Relaxed structures: Cu2ZnSnS4

In Cu2ZnSnS4, one Zn atom in 4 was replaced by Cr, Mo or Pd. All runs used one cell of 32 atoms, in which the atoms and the lattice relaxed.

Cr substituting for Zn in Cu2ZnSnS4 (I-4), 1 in 4, spin-polarized, relaxed in r2SCAN:
{"group": "I-4", "cell": {"a": 7.658, "c": 21.725}, "sites": [["Cr", "2b", 0, 0, 0.5], ["Cu", "4e", 0, 0, 0.2516], ["Cu", "4f", 0, 0.5, 0.0007], ["Cu", "8g", 0.2491, 0.7503, 0.1253], ["S", "8g", 0.0101, 0.7522, 0.689], ["S", "8g", 0.0106, 0.2531, 0.9396], ["S", "8g", 0.0119, 0.2567, 0.4386], ["S", "8g", 0.0129, 0.7551, 0.1907], ["Sn", "8g", 0.2468, 0.2501, 0.1254], ["Zn", "2a", 0, 0, 0], ["Zn", "2c", 0, 0.5, 0.25], ["Zn", "2d", 0, 0.5, 0.75]]}

Cr substituting for Zn in Cu2ZnSnS4 (I-4), 1 in 4, spin-polarized, relaxed in PBEsol:
{"group": "I-4", "cell": {"a": 7.603, "c": 21.524}, "sites": [["Cr", "2b", 0, 0, 0.5], ["Cu", "4e", 0, 0, 0.2509], ["Cu", "4f", 0, 0.5, 0.0003], ["Cu", "8g", 0.2493, 0.2498, 0.3752], ["S", "8g", 0.0133, 0.7541, 0.6895], ["S", "8g", 0.0136, 0.2541, 0.94], ["S", "8g", 0.0156, 0.2542, 0.4408], ["S", "8g", 0.0168, 0.7554, 0.1906], ["Sn", "8g", 0.2472, 0.251, 0.1252], ["Zn", "2a", 0, 0, 0], ["Zn", "2c", 0, 0.5, 0.25], ["Zn", "2d", 0, 0.5, 0.75]]}

Mo substituting for Zn in Cu2ZnSnS4 (I-4), 1 in 4, spin-polarized, relaxed in r2SCAN:
{"group": "I-4", "cell": {"a": 7.654, "c": 21.812}, "sites": [["Cu", "4e", 0, 0, 0.2521], ["Cu", "4f", 0, 0.5, 0.5005], ["Cu", "8g", 0.247, 0.7512, 0.6245], ["Mo", "2b", 0, 0, 0.5], ["S", "8g", 0.0094, 0.2523, 0.9393], ["S", "8g", 0.0097, 0.7518, 0.689], ["S", "8g", 0.0158, 0.2515, 0.442], ["S", "8g", 0.0213, 0.755, 0.1912], ["Sn", "8g", 0.2419, 0.2514, 0.1267], ["Zn", "2a", 0, 0, 0], ["Zn", "2c", 0, 0.5, 0.25], ["Zn", "2d", 0, 0.5, 0.75]]}

Mo substituting for Zn in Cu2ZnSnS4 (I-4), 1 in 4, spin-polarized, relaxed in PBEsol:
{"group": "I-4", "cell": {"a": 7.606, "c": 21.669}, "sites": [["Cu", "4e", 0, 0, 0.2513], ["Cu", "4f", 0, 0.5, 0.5004], ["Cu", "8g", 0.2451, 0.7493, 0.6247], ["Mo", "2b", 0, 0, 0.5], ["S", "8g", 0.0133, 0.7534, 0.6899], ["S", "8g", 0.0135, 0.2535, 0.9401], ["S", "8g", 0.0209, 0.2509, 0.4424], ["S", "8g", 0.0263, 0.7556, 0.1915], ["Sn", "8g", 0.2418, 0.2504, 0.1269], ["Zn", "2a", 0, 0, 0], ["Zn", "2c", 0, 0.5, 0.25], ["Zn", "2d", 0, 0.5, 0.75]]}

Pd substituting for Zn in Cu2ZnSnS4 (I-4), 1 in 4, spin-polarized, relaxed in r2SCAN:
{"group": "I-4", "cell": {"a": 7.65, "c": 21.711}, "sites": [["Cu", "4e", 0, 0, 0.2521], ["Cu", "4f", 0, 0.5, 0.0024], ["Cu", "8g", 0.2474, 0.7491, 0.1254], ["Pd", "2b", 0, 0, 0.5], ["S", "8g", 0.0097, 0.2535, 0.9395], ["S", "8g", 0.0098, 0.7521, 0.6885], ["S", "8g", 0.0123, 0.7561, 0.191], ["S", "8g", 0.0159, 0.2579, 0.4391], ["Sn", "8g", 0.246, 0.7463, 0.3755], ["Zn", "2a", 0, 0, 0], ["Zn", "2c", 0, 0.5, 0.25], ["Zn", "2d", 0, 0.5, 0.75]]}

Pd substituting for Zn in Cu2ZnSnS4 (I-4), 1 in 4, spin-polarized, relaxed in PBEsol:
{"group": "I-4", "cell": {"a": 7.588, "c": 21.574}, "sites": [["Cu", "4e", 0, 0, 0.2521], ["Cu", "4f", 0, 0.5, 0.0019], ["Cu", "8g", 0.2476, 0.7504, 0.1253], ["Pd", "2b", 0, 0, 0.5], ["S", "8g", 0.0121, 0.2548, 0.94], ["S", "8g", 0.0128, 0.7533, 0.6888], ["S", "8g", 0.0154, 0.7573, 0.1914], ["S", "8g", 0.0195, 0.2572, 0.4399], ["Sn", "8g", 0.245, 0.7461, 0.3756], ["Zn", "2a", 0, 0, 0], ["Zn", "2c", 0, 0.5, 0.25], ["Zn", "2d", 0, 0.5, 0.75]]}
